Relaxed structures: LaAgGa6

In LaAgGa6, every Ag atom was replaced by Cu, Rh or Au. Each began in the structure of LaAgGa6, and the atoms and the lattice relaxed within its symmetry.

LaAgGa6 (P4/mmm), relaxed in SOGGA11 (VASP):
{"group": "P4/mmm", "cell": {"a": 4.623, "c": 7.784}, "sites": [["Ag", "1b", 0, 0, 0.5], ["Ga", "2h", 0.5, 0.5, 0.1591], ["Ga", "4i", 0, 0.5, 0.3246], ["La", "1a", 0, 0, 0]]}

LaAgGa6 (P4/mmm), relaxed in WC (GPAW):
{"group": "P4/mmm", "cell": {"a": 4.513, "c": 7.677}, "sites": [["Ag", "1b", 0, 0, 0.5], ["Ga", "2h", 0.5, 0.5, 0.1578], ["Ga", "4i", 0, 0.5, 0.3237], ["La", "1a", 0, 0, 0]]}

LaAgGa6 (P4/mmm), relaxed in r2SCAN+SOC (our DFT code):
{"group": "P4/mmm", "cell": {"a": 4.542, "c": 7.663}, "sites": [["Ag", "1b", 0, 0, 0.5], ["Ga", "2h", 0.5, 0.5, 0.159], ["Ga", "4i", 0, 0.5, 0.3244], ["La", "1a", 0, 0, 0]]}

LaAgGa6 (P4/mmm), relaxed in HSE06 (our DFT code):
{"group": "P4/mmm", "cell": {"a": 4.549, "c": 7.723}, "sites": [["Ag", "1b", 0, 0, 0.5], ["Ga", "2h", 0.5, 0.5, 0.1581], ["Ga", "4i", 0, 0.5, 0.3248], ["La", "1a", 0, 0, 0]]}

LaAgGa6 (P4/mmm), relaxed in HSE03 (our DFT code):
{"group": "P4/mmm", "cell": {"a": 4.556, "c": 7.732}, "sites": [["Ag", "1b", 0, 0, 0.5], ["Ga", "2h", 0.5, 0.5, 0.1581], ["Ga", "4i", 0, 0.5, 0.3247], ["La", "1a", 0, 0, 0]]}

LaAgGa6 (P4/mmm), relaxed in optB88-vdW (CP2K):
{"group": "P4/mmm", "cell": {"a": 4.643, "c": 7.733}, "sites": [["Ag", "1b", 0, 0, 0.5], ["Ga", "2h", 0.5, 0.5, 0.1592], ["Ga", "4i", 0, 0.5, 0.3217], ["La", "1a", 0, 0, 0]]}

LaCuGa6 (P4/mmm), relaxed in r2SCAN+SOC (our DFT code):
{"group": "P4/mmm", "cell": {"a": 4.408, "c": 7.635}, "sites": [["Cu", "1b", 0, 0, 0.5], ["Ga", "2h", 0.5, 0.5, 0.159], ["Ga", "4i", 0, 0.5, 0.3326], ["La", "1a", 0, 0, 0]]}

LaCuGa6 (P4/mmm), relaxed in HSE06 (our DFT code):
{"group": "P4/mmm", "cell": {"a": 4.432, "c": 7.671}, "sites": [["Cu", "1b", 0, 0, 0.5], ["Ga", "2h", 0.5, 0.5, 0.1587], ["Ga", "4i", 0, 0.5, 0.3321], ["La", "1a", 0, 0, 0]]}

LaCuGa6 (P4/mmm), relaxed in HSE03 (our DFT code):
{"group": "P4/mmm", "cell": {"a": 4.438, "c": 7.68}, "sites": [["Cu", "1b", 0, 0, 0.5], ["Ga", "2h", 0.5, 0.5, 0.1587], ["Ga", "4i", 0, 0.5, 0.3321], ["La", "1a", 0, 0, 0]]}

LaRhGa6 (P4/mmm), relaxed in r2SCAN+SOC (our DFT code):
{"group": "P4/mmm", "cell": {"a": 4.309, "c": 8.059}, "sites": [["Ga", "2h", 0.5, 0.5, 0.1506], ["Ga", "4i", 0, 0.5, 0.3336], ["La", "1a", 0, 0, 0], ["Rh", "1b", 0, 0, 0.5]]}

LaRhGa6 (P4/mmm), relaxed in HSE06 (our DFT code):
{"group": "P4/mmm", "cell": {"a": 4.308, "c": 8.102}, "sites": [["Ga", "2h", 0.5, 0.5, 0.1495], ["Ga", "4i", 0, 0.5, 0.3339], ["La", "1a", 0, 0, 0], ["Rh", "1b", 0, 0, 0.5]]}

LaRhGa6 (P4/mmm), relaxed in HSE03 (our DFT code):
{"group": "P4/mmm", "cell": {"a": 4.313, "c": 8.112}, "sites": [["Ga", "2h", 0.5, 0.5, 0.1495], ["Ga", "4i", 0, 0.5, 0.3339], ["La", "1a", 0, 0, 0], ["Rh", "1b", 0, 0, 0.5]]}

LaRhGa6 (P4/mmm), relaxed in optB88-vdW (CP2K):
{"group": "P4/mmm", "cell": {"a": 4.377, "c": 8.166}, "sites": [["Ga", "2h", 0.5, 0.5, 0.1506], ["Ga", "4i", 0, 0.5, 0.3332], ["La", "1a", 0, 0, 0], ["Rh", "1b", 0, 0, 0.5]]}

LaAuGa6 (P4/mmm), relaxed in PBEsol (our DFT code):
{"group": "P4/mmm", "cell": {"a": 4.481, "c": 7.687}, "sites": [["Au", "1b", 0, 0, 0.5], ["Ga", "2h", 0.5, 0.5, 0.1564], ["Ga", "4i", 0, 0.5, 0.3219], ["La", "1a", 0, 0, 0]]}

LaAuGa6 (P4/mmm), relaxed in SOGGA11 (VASP):
{"group": "P4/mmm", "cell": {"a": 4.568, "c": 7.837}, "sites": [["Au", "1b", 0, 0, 0.5], ["Ga", "2h", 0.5, 0.5, 0.1573], ["Ga", "4i", 0, 0.5, 0.3253], ["La", "1a", 0, 0, 0]]}

LaAuGa6 (P4/mmm), relaxed in WC (GPAW):
{"group": "P4/mmm", "cell": {"a": 4.5, "c": 7.735}, "sites": [["Au", "1b", 0, 0, 0.5], ["Ga", "2h", 0.5, 0.5, 0.1562], ["Ga", "4i", 0, 0.5, 0.3217], ["La", "1a", 0, 0, 0]]}

LaAuGa6 (P4/mmm), relaxed in r2SCAN+SOC (our DFT code):
{"group": "P4/mmm", "cell": {"a": 4.508, "c": 7.723}, "sites": [["Au", "1b", 0, 0, 0.5], ["Ga", "2h", 0.5, 0.5, 0.1571], ["Ga", "4i", 0, 0.5, 0.3234], ["La", "1a", 0, 0, 0]]}

LaAuGa6 (P4/mmm), relaxed in HSE06 (our DFT code):
{"group": "P4/mmm", "cell": {"a": 4.524, "c": 7.768}, "sites": [["Au", "1b", 0, 0, 0.5], ["Ga", "2h", 0.5, 0.5, 0.1567], ["Ga", "4i", 0, 0.5, 0.324], ["La", "1a", 0, 0, 0]]}

LaAuGa6 (P4/mmm), relaxed in HSE03 (our DFT code):
{"group": "P4/mmm", "cell": {"a": 4.531, "c": 7.776}, "sites": [["Au", "1b", 0, 0, 0.5], ["Ga", "2h", 0.5, 0.5, 0.1567], ["Ga", "4i", 0, 0.5, 0.3238], ["La", "1a", 0, 0, 0]]}

LaCuGa6 (P4/mmm), held on the lattice of LaAgGa6, relaxed in r2SCAN (our DFT code):
{"group": "P4/mmm", "cell": {"a": 4.543, "c": 7.661}, "sites": [["Cu", "1b", 0, 0, 0.5], ["Ga", "2h", 0.5, 0.5, 0.1609], ["Ga", "4i", 0, 0.5, 0.3323], ["La", "1a", 0, 0, 0]]}

LaCuGa6 (P4/mmm), held on the lattice of LaAgGa6, relaxed in PBEsol (our DFT code):
{"group": "P4/mmm", "cell": {"a": 4.499, "c": 7.638}, "sites": [["Cu", "1b", 0, 0, 0.5], ["Ga", "2h", 0.5, 0.5, 0.1598], ["Ga", "4i", 0, 0.5, 0.3315], ["La", "1a", 0, 0, 0]]}

LaCuGa6 (P4/mmm), held on the lattice of LaAgGa6, relaxed in r2SCAN+SOC (our DFT code):
{"group": "P4/mmm", "cell": {"a": 4.541, "c": 7.663}, "sites": [["Cu", "1b", 0, 0, 0.5], ["Ga", "2h", 0.5, 0.5, 0.1608], ["Ga", "4i", 0, 0.5, 0.3323], ["La", "1a", 0, 0, 0]]}

LaCuGa6 (P4/mmm), held on the lattice of LaAgGa6, relaxed in HSE06 (our DFT code):
{"group": "P4/mmm", "cell": {"a": 4.549, "c": 7.723}, "sites": [["Cu", "1b", 0, 0, 0.5], ["Ga", "2h", 0.5, 0.5, 0.16], ["Ga", "4i", 0, 0.5, 0.3319], ["La", "1a", 0, 0, 0]]}

LaCuGa6 (P4/mmm), held on the lattice of LaAgGa6, relaxed in HSE03 (our DFT code):
{"group": "P4/mmm", "cell": {"a": 4.556, "c": 7.732}, "sites": [["Cu", "1b", 0, 0, 0.5], ["Ga", "2h", 0.5, 0.5, 0.16], ["Ga", "4i", 0, 0.5, 0.3318], ["La", "1a", 0, 0, 0]]}
